Crystal record: Ca6ZrSe8 (Fm-3m)

The starting structure is a calculated one, made by putting other elements into a structure from the Materials Project or the Crystallography Open Database and relaxing it with the learned potential PET-OMat.

Method
Structure relaxed by r2SCAN in our DFT code. Also run on that structure: the hybrid HSE06 (VASP). Relaxed separately: PBEsol (our DFT code).

Computing times, on virtual CPUs of a shared Intel Xeon server
Method | k-points | One run
r2SCAN (our DFT code) | 4×4×4 | 2.1 min on 1 CPU
PBEsol (our DFT code) | 4×4×4 | 86 s on 1 CPU
r2SCAN+D3(BJ)-ATM (our DFT code) | 4×4×4 | 87 s on 1 CPU
TASK (VASP) | 4×4×4 | not given
HISS (our DFT code) | 2×2×2 | 89 s on 2 CPUs
HSE06 (VASP) | 2×2×2 | not given
One run is the wall time to compute the 15-atom cell from scratch, at fixed geometry with those k-points, plus any analysis of its bands, orbitals and charges, which differs between methods.

Structure
The crystal is cubic (Fm-3m). Its primitive cell in extended XYZ format, in Å:
15
Lattice="0 4.8086 6.8004 -4.1644 -2.4043 6.8004 4.1644 -2.4043 6.8004" pbc="T T T"
Ca 0 2.404 3.4
Ca 2.082 1.202 6.8
Ca 0 -2.404 6.8
Ca -2.082 -1.202 3.4
Ca -2.082 1.202 6.8
Ca 2.082 -1.202 3.4
Se 0 0 5.1
Se 0 0 15.301
Se 0 2.575 8.379
Se 0 -2.575 12.022
Se -2.23 -1.288 8.379
Se 2.23 1.288 12.022
Se 2.23 -1.288 8.379
Se -2.23 1.288 12.022
Zr 0 0 0

Properties
Band gap (eV): r2SCAN gives 2.04, HSE06 gives 2.57, PBEsol gives 1.54
Formation energy (eV/atom): r2SCAN gives −2.171, PBEsol gives −1.896
Volume per atom (Å³): r2SCAN gives 27.24, PBEsol gives 26.31
Mean static permittivity: r2SCAN gives 12.4, PBEsol gives 13.8
Bulk modulus (GPa): PBEsol gives 46
Harmonic-mean electron mass (m_e): r2SCAN gives 0.684, PBEsol gives 0.574

In r2SCAN the gap is direct; the valence edge is mainly Se p; the conduction edge is mainly Zr d and Ca d.

Stability
At 0 K, r2SCAN finds no imaginary vibration at the zone centre.